Relaxed structures: CsLiAu2Cl6

In CsLiAu2Cl6 at 1.5 GPa, every Au atom was replaced by Cu or Ag. Each began in the structure of CsLiAu2Cl6, and the atoms and the lattice relaxed at 1.5 GPa within its symmetry.

CsLiAu2Cl6 (I-4m2), at 1.5 GPa, relaxed in PBEsol (VASP):
{"group": "I-4m2", "cell": {"a": 7.076, "c": 10.354}, "sites": [["Au", "2a", 0, 0, 0], ["Au", "2b", 0, 0, 0.5], ["Cl", "4e", 0, 0, 0.2767], ["Cl", "8g", 0.2345, 0.2345, 0], ["Cs", "2c", 0, 0.5, 0.25], ["Li", "2d", 0, 0.5, 0.75]]}

CsLiAu2Cl6 (I-4m2), at 1.5 GPa, relaxed in r2SCAN+rVV10 (VASP):
{"group": "I-4m2", "cell": {"a": 7.121, "c": 10.427}, "sites": [["Au", "2a", 0, 0, 0], ["Au", "2b", 0, 0, 0.5], ["Cl", "4e", 0, 0, 0.2772], ["Cl", "8g", 0.2334, 0.2334, 0], ["Cs", "2c", 0, 0.5, 0.25], ["Li", "2d", 0, 0.5, 0.75]]}

CsLiAu2Cl6 (I-4m2), at 1.5 GPa, relaxed in vdW-DF-cx (SIESTA):
{"group": "I-4m2", "cell": {"a": 7.143, "c": 10.292}, "sites": [["Au", "2a", 0, 0, 0], ["Au", "2b", 0, 0, 0.5], ["Cl", "4e", 0, 0, 0.2683], ["Cl", "8g", 0.2401, 0.2401, 0], ["Cs", "2c", 0, 0.5, 0.25], ["Li", "2d", 0, 0.5, 0.75]]}

CsLiCu2Cl6 (I-4m2), at 1.5 GPa, relaxed in PBEsol (VASP):
{"group": "I-4m2", "cell": {"a": 6.671, "c": 9.674}, "sites": [["Cl", "4e", 0, 0, 0.2689], ["Cl", "8g", 0.2407, 0.2407, 0], ["Cs", "2c", 0, 0.5, 0.25], ["Cu", "2a", 0, 0, 0], ["Cu", "2b", 0, 0, 0.5], ["Li", "2d", 0, 0.5, 0.75]]}

CsLiAg2Cl6 (I-4m2), at 1.5 GPa, relaxed in PBEsol (VASP):
{"group": "I-4m2", "cell": {"a": 7.011, "c": 9.916}, "sites": [["Ag", "2a", 0, 0, 0], ["Ag", "2b", 0, 0, 0.5], ["Cl", "4e", 0, 0, 0.2511], ["Cl", "8g", 0.2494, 0.2494, 0], ["Cs", "2c", 0, 0.5, 0.25], ["Li", "2d", 0, 0.5, 0.75]]}

CsLiAg2Cl6 (I-4m2), at 1.5 GPa, relaxed in r2SCAN+rVV10 (VASP):
{"group": "I-4m2", "cell": {"a": 7.058, "c": 10.004}, "sites": [["Ag", "2a", 0, 0, 0], ["Ag", "2b", 0, 0, 0.5], ["Cl", "4e", 0, 0, 0.2547], ["Cl", "8g", 0.2476, 0.2476, 0], ["Cs", "2c", 0, 0.5, 0.25], ["Li", "2d", 0, 0.5, 0.75]]}

CsLiAg2Cl6 (I-4m2), at 1.5 GPa, relaxed in vdW-DF-cx (SIESTA):
{"group": "I-4m2", "cell": {"a": 7.089, "c": 10.024}, "sites": [["Ag", "2a", 0, 0, 0], ["Ag", "2b", 0, 0, 0.5], ["Cl", "4e", 0, 0, 0.2501], ["Cl", "8g", 0.2499, 0.2499, 0], ["Cs", "2c", 0, 0.5, 0.25], ["Li", "2d", 0, 0.5, 0.75]]}
